Relaxed structures: Pb4S2SeTe

A uniaxial stress strained Pb4S2SeTe along [100]. Positive strain is tensile. The atoms and the rest of the lattice relaxed, so that the only stress is the imposed one.

Pb4S2SeTe (P4mm), relaxed in HSE06 (our DFT code):
{"group": "P4mm", "cell": {"a": 4.36, "c": 12.571}, "sites": [["Pb", "1a", 0, 0, 0.0103], ["Pb", "1a", 0, 0, 0.4821], ["Pb", "1b", 0.5, 0.5, 0.2478], ["Pb", "1b", 0.5, 0.5, 0.7215], ["S", "1a", 0, 0, 0.2606], ["S", "1b", 0.5, 0.5, 0.4985], ["Se", "1b", 0.5, 0.5, 0.0176], ["Te", "1a", 0, 0, 0.7616]]}

Pb4S2SeTe (P4mm), relaxed in MS-PBEl (VASP):
{"group": "P4mm", "cell": {"a": 4.365, "c": 12.649}, "sites": [["Pb", "1a", 0, 0, 0.0093], ["Pb", "1a", 0, 0, 0.4822], ["Pb", "1b", 0.5, 0.5, 0.2475], ["Pb", "1b", 0.5, 0.5, 0.7209], ["S", "1a", 0, 0, 0.2612], ["S", "1b", 0.5, 0.5, 0.4987], ["Se", "1b", 0.5, 0.5, 0.0182], ["Te", "1a", 0, 0, 0.762]]}

Pb4S2SeTe (P4mm), relaxed in r2SCAN+SOC (our DFT code):
{"group": "P4mm", "cell": {"a": 4.352, "c": 12.684}, "sites": [["Pb", "1a", 0, 0, 0.0088], ["Pb", "1a", 0, 0, 0.4788], ["Pb", "1b", 0.5, 0.5, 0.2476], ["Pb", "1b", 0.5, 0.5, 0.7169], ["S", "1a", 0, 0, 0.2632], ["S", "1b", 0.5, 0.5, 0.4978], ["Se", "1b", 0.5, 0.5, 0.0215], ["Te", "1a", 0, 0, 0.7655]]}

Pb4S2SeTe (P4mm), relaxed in rev-vdW-DF2 (CP2K):
{"group": "P4mm", "cell": {"a": 4.4, "c": 12.615}, "sites": [["Pb", "1a", 0, 0, 0.0115], ["Pb", "1a", 0, 0, 0.4838], ["Pb", "1b", 0.5, 0.5, 0.2477], ["Pb", "1b", 0.5, 0.5, 0.7245], ["S", "1a", 0, 0, 0.2591], ["S", "1b", 0.5, 0.5, 0.4984], ["Se", "1b", 0.5, 0.5, 0.0138], ["Te", "1a", 0, 0, 0.7612]]}

Pb4S2SeTe (P4mm), +1.5% uniaxial strain along [100], relaxed in HSE06 (our DFT code):
{"group": "Pmm2", "cell": {"a": 4.329, "b": 4.425, "c": 12.531}, "sites": [["Pb", "1a", 0, 0, 0.5173], ["Pb", "1a", 0, 0, 0.9896], ["Pb", "1d", 0.5, 0.5, 0.2772], ["Pb", "1d", 0.5, 0.5, 0.7522], ["S", "1a", 0, 0, 0.7399], ["S", "1d", 0.5, 0.5, 0.501], ["Se", "1d", 0.5, 0.5, 0.9833], ["Te", "1a", 0, 0, 0.2395]]}

Pb4S2SeTe (P4mm), +1.5% uniaxial strain along [100], relaxed in PBEsol (our DFT code):
{"group": "Pmm2", "cell": {"a": 4.276, "b": 4.378, "c": 12.275}, "sites": [["Pb", "1a", 0, 0, 0.5133], ["Pb", "1a", 0, 0, 0.9867], ["Pb", "1d", 0.5, 0.5, 0.2709], ["Pb", "1d", 0.5, 0.5, 0.7511], ["S", "1a", 0, 0, 0.7436], ["S", "1d", 0.5, 0.5, 0.5019], ["Se", "1d", 0.5, 0.5, 0.9901], ["Te", "1a", 0, 0, 0.2425]]}

Pb4S2SeTe (P4mm), +1.5% uniaxial strain along [100], relaxed in r2SCAN (our DFT code):
{"group": "Pmm2", "cell": {"a": 4.333, "b": 4.431, "c": 12.539}, "sites": [["Pb", "1a", 0, 0, 0.5171], ["Pb", "1a", 0, 0, 0.9893], ["Pb", "1d", 0.5, 0.5, 0.2766], ["Pb", "1d", 0.5, 0.5, 0.7522], ["S", "1a", 0, 0, 0.7401], ["S", "1d", 0.5, 0.5, 0.5013], ["Se", "1d", 0.5, 0.5, 0.984], ["Te", "1a", 0, 0, 0.2394]]}

Pb4S2SeTe (P4mm), +1.5% uniaxial strain along [100], relaxed in MS-PBEl (VASP):
{"group": "Pmm2", "cell": {"a": 4.333, "b": 4.432, "c": 12.6}, "sites": [["Pb", "1a", 0, 0, 0.5171], ["Pb", "1a", 0, 0, 0.9906], ["Pb", "1d", 0.5, 0.5, 0.2774], ["Pb", "1d", 0.5, 0.5, 0.7526], ["S", "1a", 0, 0, 0.7395], ["S", "1d", 0.5, 0.5, 0.5007], ["Se", "1d", 0.5, 0.5, 0.9829], ["Te", "1a", 0, 0, 0.2393]]}

Pb4S2SeTe (P4mm), +1.5% uniaxial strain along [100], relaxed in r2SCAN+SOC (our DFT code):
{"group": "Pmm2", "cell": {"a": 4.321, "b": 4.417, "c": 12.634}, "sites": [["Pb", "1a", 0, 0, 0.5206], ["Pb", "1a", 0, 0, 0.9913], ["Pb", "1d", 0.5, 0.5, 0.2815], ["Pb", "1d", 0.5, 0.5, 0.7526], ["S", "1a", 0, 0, 0.7372], ["S", "1d", 0.5, 0.5, 0.5013], ["Se", "1d", 0.5, 0.5, 0.9796], ["Te", "1a", 0, 0, 0.2358]]}

Pb4S2SeTe (P4mm), +1.5% uniaxial strain along [100], relaxed in rev-vdW-DF2 (CP2K):
{"group": "Pmm2", "cell": {"a": 4.365, "b": 4.467, "c": 12.589}, "sites": [["Pb", "1a", 0, 0, 0.5159], ["Pb", "1a", 0, 0, 0.9885], ["Pb", "1d", 0.5, 0.5, 0.2745], ["Pb", "1d", 0.5, 0.5, 0.7522], ["S", "1a", 0, 0, 0.7412], ["S", "1d", 0.5, 0.5, 0.5013], ["Se", "1d", 0.5, 0.5, 0.9867], ["Te", "1a", 0, 0, 0.2396]]}

Pb4S2SeTe (P4mm), +3% uniaxial strain along [100], relaxed in HSE06 (our DFT code):
{"group": "Pmm2", "cell": {"a": 4.297, "b": 4.491, "c": 12.497}, "sites": [["Pb", "1a", 0, 0, 0.5169], ["Pb", "1a", 0, 0, 0.9896], ["Pb", "1d", 0.5, 0.5, 0.2761], ["Pb", "1d", 0.5, 0.5, 0.7522], ["S", "1a", 0, 0, 0.7403], ["S", "1d", 0.5, 0.5, 0.5005], ["Se", "1d", 0.5, 0.5, 0.984], ["Te", "1a", 0, 0, 0.2404]]}

Pb4S2SeTe (P4mm), +3% uniaxial strain along [100], relaxed in PBEsol (our DFT code):
{"group": "Pmm2", "cell": {"a": 4.23, "b": 4.443, "c": 12.259}, "sites": [["Pb", "1a", 0, 0, 0.5131], ["Pb", "1a", 0, 0, 0.9862], ["Pb", "1d", 0.5, 0.5, 0.2701], ["Pb", "1d", 0.5, 0.5, 0.7506], ["S", "1a", 0, 0, 0.7444], ["S", "1d", 0.5, 0.5, 0.5015], ["Se", "1d", 0.5, 0.5, 0.9903], ["Te", "1a", 0, 0, 0.2439]]}

Pb4S2SeTe (P4mm), +3% uniaxial strain along [100], relaxed in r2SCAN (our DFT code):
{"group": "Pmm2", "cell": {"a": 4.301, "b": 4.496, "c": 12.498}, "sites": [["Pb", "1a", 0, 0, 0.5165], ["Pb", "1a", 0, 0, 0.9892], ["Pb", "1d", 0.5, 0.5, 0.2753], ["Pb", "1d", 0.5, 0.5, 0.7521], ["S", "1a", 0, 0, 0.7407], ["S", "1d", 0.5, 0.5, 0.5009], ["Se", "1d", 0.5, 0.5, 0.9848], ["Te", "1a", 0, 0, 0.2406]]}

Pb4S2SeTe (P4mm), +3% uniaxial strain along [100], relaxed in MS-PBEl (VASP):
{"group": "Pmm2", "cell": {"a": 4.302, "b": 4.497, "c": 12.565}, "sites": [["Pb", "1a", 0, 0, 0.5167], ["Pb", "1a", 0, 0, 0.9905], ["Pb", "1d", 0.5, 0.5, 0.2763], ["Pb", "1d", 0.5, 0.5, 0.7525], ["S", "1a", 0, 0, 0.7399], ["S", "1d", 0.5, 0.5, 0.5003], ["Se", "1d", 0.5, 0.5, 0.9835], ["Te", "1a", 0, 0, 0.2402]]}

Pb4S2SeTe (P4mm), +3% uniaxial strain along [100], relaxed in r2SCAN+SOC (our DFT code):
{"group": "Pmm2", "cell": {"a": 4.283, "b": 4.482, "c": 12.592}, "sites": [["Pb", "1a", 0, 0, 0.52], ["Pb", "1a", 0, 0, 0.9909], ["Pb", "1d", 0.5, 0.5, 0.2803], ["Pb", "1d", 0.5, 0.5, 0.7527], ["S", "1a", 0, 0, 0.7378], ["S", "1d", 0.5, 0.5, 0.5008], ["Se", "1d", 0.5, 0.5, 0.9805], ["Te", "1a", 0, 0, 0.237]]}

Pb4S2SeTe (P4mm), +3% uniaxial strain along [100], relaxed in rev-vdW-DF2 (CP2K):
{"group": "Pmm2", "cell": {"a": 4.333, "b": 4.533, "c": 12.563}, "sites": [["Pb", "1a", 0, 0, 0.5157], ["Pb", "1a", 0, 0, 0.9886], ["Pb", "1d", 0.5, 0.5, 0.2736], ["Pb", "1d", 0.5, 0.5, 0.7522], ["S", "1a", 0, 0, 0.7415], ["S", "1d", 0.5, 0.5, 0.501], ["Se", "1d", 0.5, 0.5, 0.9871], ["Te", "1a", 0, 0, 0.2403]]}

Pb4S2SeTe (P4mm), +4.5% uniaxial strain along [100], relaxed in HSE06 (our DFT code):
{"group": "Pmm2", "cell": {"a": 4.267, "b": 4.556, "c": 12.469}, "sites": [["Pb", "1a", 0, 0, 0.5167], ["Pb", "1a", 0, 0, 0.9896], ["Pb", "1d", 0.5, 0.5, 0.2753], ["Pb", "1d", 0.5, 0.5, 0.7522], ["S", "1a", 0, 0, 0.7406], ["S", "1d", 0.5, 0.5, 0.5002], ["Se", "1d", 0.5, 0.5, 0.9844], ["Te", "1a", 0, 0, 0.2411]]}

Pb4S2SeTe (P4mm), +4.5% uniaxial strain along [100], relaxed in PBEsol (our DFT code):
{"group": "Pmm2", "cell": {"a": 4.194, "b": 4.508, "c": 12.246}, "sites": [["Pb", "1a", 0, 0, 0.5131], ["Pb", "1a", 0, 0, 0.9861], ["Pb", "1d", 0.5, 0.5, 0.2697], ["Pb", "1d", 0.5, 0.5, 0.7505], ["S", "1a", 0, 0, 0.7446], ["S", "1d", 0.5, 0.5, 0.5014], ["Se", "1d", 0.5, 0.5, 0.9904], ["Te", "1a", 0, 0, 0.2443]]}

Pb4S2SeTe (P4mm), +4.5% uniaxial strain along [100], relaxed in r2SCAN (our DFT code):
{"group": "Pmm2", "cell": {"a": 4.269, "b": 4.562, "c": 12.469}, "sites": [["Pb", "1a", 0, 0, 0.5163], ["Pb", "1a", 0, 0, 0.9891], ["Pb", "1d", 0.5, 0.5, 0.2746], ["Pb", "1d", 0.5, 0.5, 0.752], ["S", "1a", 0, 0, 0.741], ["S", "1d", 0.5, 0.5, 0.5006], ["Se", "1d", 0.5, 0.5, 0.9851], ["Te", "1a", 0, 0, 0.2413]]}

Pb4S2SeTe (P4mm), +4.5% uniaxial strain along [100], relaxed in MS-PBEl (VASP):
{"group": "Pmm2", "cell": {"a": 4.272, "b": 4.563, "c": 12.536}, "sites": [["Pb", "1a", 0, 0, 0.5164], ["Pb", "1a", 0, 0, 0.9905], ["Pb", "1d", 0.5, 0.5, 0.2756], ["Pb", "1d", 0.5, 0.5, 0.7525], ["S", "1a", 0, 0, 0.7401], ["S", "1d", 0.5, 0.5, 0.5], ["Se", "1d", 0.5, 0.5, 0.9839], ["Te", "1a", 0, 0, 0.2408]]}

Pb4S2SeTe (P4mm), +4.5% uniaxial strain along [100], relaxed in r2SCAN+SOC (our DFT code):
{"group": "Pmm2", "cell": {"a": 4.249, "b": 4.548, "c": 12.555}, "sites": [["Pb", "1a", 0, 0, 0.5196], ["Pb", "1a", 0, 0, 0.9905], ["Pb", "1d", 0.5, 0.5, 0.2795], ["Pb", "1d", 0.5, 0.5, 0.7526], ["S", "1a", 0, 0, 0.7385], ["S", "1d", 0.5, 0.5, 0.5002], ["Se", "1d", 0.5, 0.5, 0.981], ["Te", "1a", 0, 0, 0.2381]]}

Pb4S2SeTe (P4mm), +4.5% uniaxial strain along [100], relaxed in rev-vdW-DF2 (CP2K):
{"group": "Pmm2", "cell": {"a": 4.3, "b": 4.599, "c": 12.54}, "sites": [["Pb", "1a", 0, 0, 0.5156], ["Pb", "1a", 0, 0, 0.9885], ["Pb", "1d", 0.5, 0.5, 0.2729], ["Pb", "1d", 0.5, 0.5, 0.7521], ["S", "1a", 0, 0, 0.7418], ["S", "1d", 0.5, 0.5, 0.5007], ["Se", "1d", 0.5, 0.5, 0.9874], ["Te", "1a", 0, 0, 0.241]]}

Pb4S2SeTe (P4mm), +4.5% uniaxial strain along [100], other dimensions held, relaxed in HSE06 (our DFT code):
{"group": "Pmm2", "cell": {"a": 4.36, "b": 4.556, "c": 12.573}, "sites": [["Pb", "1a", 0, 0, 0.5185], ["Pb", "1a", 0, 0, 0.9909], ["Pb", "1d", 0.5, 0.5, 0.2775], ["Pb", "1d", 0.5, 0.5, 0.7524], ["S", "1a", 0, 0, 0.739], ["S", "1d", 0.5, 0.5, 0.4997], ["Se", "1d", 0.5, 0.5, 0.9817], ["Te", "1a", 0, 0, 0.2402]]}

Pb4S2SeTe (P4mm), +4.5% uniaxial strain along [100], other dimensions held, relaxed in PBEsol (our DFT code):
{"group": "Pmm2", "cell": {"a": 4.313, "b": 4.508, "c": 12.29}, "sites": [["Pb", "1a", 0, 0, 0.514], ["Pb", "1a", 0, 0, 0.9872], ["Pb", "1d", 0.5, 0.5, 0.2703], ["Pb", "1d", 0.5, 0.5, 0.751], ["S", "1a", 0, 0, 0.7435], ["S", "1d", 0.5, 0.5, 0.5011], ["Se", "1d", 0.5, 0.5, 0.9891], ["Te", "1a", 0, 0, 0.2438]]}

Pb4S2SeTe (P4mm), +4.5% uniaxial strain along [100], other dimensions held, relaxed in r2SCAN (our DFT code):
{"group": "Pmm2", "cell": {"a": 4.365, "b": 4.562, "c": 12.58}, "sites": [["Pb", "1a", 0, 0, 0.5182], ["Pb", "1a", 0, 0, 0.9905], ["Pb", "1d", 0.5, 0.5, 0.2768], ["Pb", "1d", 0.5, 0.5, 0.7524], ["S", "1a", 0, 0, 0.7395], ["S", "1d", 0.5, 0.5, 0.5], ["Se", "1d", 0.5, 0.5, 0.9824], ["Te", "1a", 0, 0, 0.2402]]}

Pb4S2SeTe (P4mm), +4.5% uniaxial strain along [100], other dimensions held, relaxed in MS-PBEl (VASP):
{"group": "Pmm2", "cell": {"a": 4.366, "b": 4.563, "c": 12.635}, "sites": [["Pb", "1a", 0, 0, 0.5182], ["Pb", "1a", 0, 0, 0.9918], ["Pb", "1d", 0.5, 0.5, 0.2775], ["Pb", "1d", 0.5, 0.5, 0.7527], ["S", "1a", 0, 0, 0.7386], ["S", "1d", 0.5, 0.5, 0.4995], ["Se", "1d", 0.5, 0.5, 0.9816], ["Te", "1a", 0, 0, 0.24]]}

Pb4S2SeTe (P4mm), +4.5% uniaxial strain along [100], other dimensions held, relaxed in r2SCAN+SOC (our DFT code):
{"group": "Pmm2", "cell": {"a": 4.352, "b": 4.548, "c": 12.685}, "sites": [["Pb", "1a", 0, 0, 0.5217], ["Pb", "1a", 0, 0, 0.9933], ["Pb", "1d", 0.5, 0.5, 0.2814], ["Pb", "1d", 0.5, 0.5, 0.7532], ["S", "1a", 0, 0, 0.7361], ["S", "1d", 0.5, 0.5, 0.4994], ["Se", "1d", 0.5, 0.5, 0.9782], ["Te", "1a", 0, 0, 0.2366]]}

Pb4S2SeTe (P4mm), +4.5% uniaxial strain along [100], other dimensions held, relaxed in rev-vdW-DF2 (CP2K):
{"group": "Pmm2", "cell": {"a": 4.401, "b": 4.599, "c": 12.609}, "sites": [["Pb", "1a", 0, 0, 0.5169], ["Pb", "1a", 0, 0, 0.9894], ["Pb", "1d", 0.5, 0.5, 0.2742], ["Pb", "1d", 0.5, 0.5, 0.7524], ["S", "1a", 0, 0, 0.7409], ["S", "1d", 0.5, 0.5, 0.5002], ["Se", "1d", 0.5, 0.5, 0.9854], ["Te", "1a", 0, 0, 0.2406]]}
